Crystal record: In6Rh2Pt (P-3m1)

This crystal was modelled from Mg6Rh2Pt (P-3m1) by replacing Mg by In.

Method
We optimised the atoms and lattice with plane-wave r2SCAN in VASP, keeping the symmetry. We then ran the hybrid HSE06 (VASP) on the result. For comparison we relaxed it with PBEsol (VASP).

Computing times, on virtual CPUs of a shared Intel Xeon server
Method | k-points | One run
r2SCAN (VASP) | 8×8×4 | not given
r2SCAN (GPAW) | 8×8×4 | 12 min on 8 CPUs
PBEsol (VASP) | 8×8×4 | not given
SCAN (VASP) | 8×8×4 | not given
HSE06 (VASP) | 8×8×4 | not given
PBEsol+DMFT (w2dynamics) | 8×8×4 | not given
One run is the wall time to compute the 9-atom cell from scratch, at fixed geometry with those k-points, plus any analysis of its bands, orbitals and charges, which differs between methods. HSE06 (VASP) takes its exact exchange from every second k-point along each axis. DMFT's k-points and times are for primitive cells, which can have fewer atoms, and one run covers its bands and all the iterations of its loop.

An atom moved by 1.0 Å as the cell relaxed, so its bonds may not be those that it was built with. The cell's proportions changed by 30% as it relaxed. A machine-learned potential finds that this structure, once disturbed, distorts and gains at least 64 meV per atom. HSE06 tends to make a metal's bands too wide and its moments too large, so a GGA is often nearer to measurement. The density of states is a broadened average over interpolated bands, and can be 20% or more from the value at the Fermi level itself.

Structure
The crystal is trigonal (P-3m1). Its primitive cell in JSON:
{"lattice_angstrom": [[-2.2417, 3.8827, 0.0], [-2.2417, -3.8827, 0.0], [0.0, 0.0, 11.027]], "species": ["In", "In", "In", "In", "In", "In", "Rh", "Rh", "Pt"], "fractional": [[0.0, 0.0, 0.2556], [0.0, 0.0, 0.7444], [0.3333, 0.6667, 0.0898], [0.6667, 0.3333, 0.9102], [0.3333, 0.6667, 0.4196], [0.6667, 0.3333, 0.5804], [0.3333, 0.6667, 0.6634], [0.6667, 0.3333, 0.3366], [0.0, 0.0, 0.0]]}

Properties
Formation energy (eV/atom): r2SCAN gives −0.321, PBEsol gives −0.222
Volume per atom (Å³): r2SCAN gives 21.33, PBEsol gives 20.83
Density of states at E_F (states/eV per atom): r2SCAN gives 0.48, HSE06 gives 0.39, PBEsol gives 0.50

It has no band gap in r2SCAN. It has none in HSE06 either. Dynamical mean-field theory (PBEsol+DMFT in w2dynamics; U = 4.5 eV and J = 0.67 eV on Rh d) describes the paramagnet at 600 K. Such results depend on U and J. The paramagnet is a Fermi liquid. It has a mass enhancement of 1.1 and no large unscreened d moment.

Stability
At 0 K, the machine-learned potential SevenNet-0 finds almost no stiffness against one strain.